Monoclinic AuPSe2 from first principles

AuPSe2 was built from AuPS2 (Pm) by replacing S by Se.

The geometry is from r2SCAN+D3(BJ) (VASP, 520 eV cutoff) under symmetry constraints. Single-point runs followed with the hybrid HSE06+D3(BJ) (VASP) and PBEsol+D3(BJ) (GPAW). Values from rev-vdW-DF2 (VASP) follow a separate relaxation.

Computing times, on virtual CPUs of a shared Intel Xeon server
Method | k-points | One run
r2SCAN+D3(BJ) (VASP) | 7×11×7 | not given
rev-vdW-DF2 (VASP) | 7×11×7 | not given
PBEsol+D3(BJ) (GPAW) | 7×11×7 | 4.5 min on 2 CPUs
r2SCAN+rVV10 (VASP) | 7×11×7 | not given
HSE06+D3(BJ) (VASP) | 4×6×4 | not given
One run is the wall time to compute the 4-atom cell from scratch, at fixed geometry with those k-points, plus any analysis of its bands, orbitals and charges, which differs between methods.

The formation energy's elemental references include orthorhombic P. The Fermi velocity is from interpolated bands, which at times puts it 10 to 20% too low. The density of states is a broadened average over interpolated bands, and can be 20% or more from the value at the Fermi level itself.

Band gap (eV): r2SCAN+D3(BJ) gives 0.09, HSE06+D3(BJ) gives 0.55, rev-vdW-DF2 gives 0.00, PBEsol+D3(BJ) gives 0.00
Formation energy (eV/atom): r2SCAN+D3(BJ) gives −0.036, rev-vdW-DF2 gives 0.031
Volume per atom (Å³): r2SCAN+D3(BJ) gives 24.53, rev-vdW-DF2 gives 24.57
Density of states at E_F (states/eV per atom): rev-vdW-DF2 gives 0.16, PBEsol+D3(BJ) gives 0.14
Highest phonon at Γ (cm⁻¹): rev-vdW-DF2 gives 428
Mean Fermi velocity (10⁵ m/s): rev-vdW-DF2 gives 3.0

At 0 K, r2SCAN+D3(BJ) finds almost no stiffness against one strain.

Monoclinic, Pm (No. 6), with a = 5.432 Å, b = 3.429 Å, c = 5.683 Å, β = 112.0°
P 1a (0.131, 0, 0.664)
Se 1a (0.789, 0, 0.312), 1b (0.420, 1/2, 0.668)
Au 1a (0.994, 0, 0.994)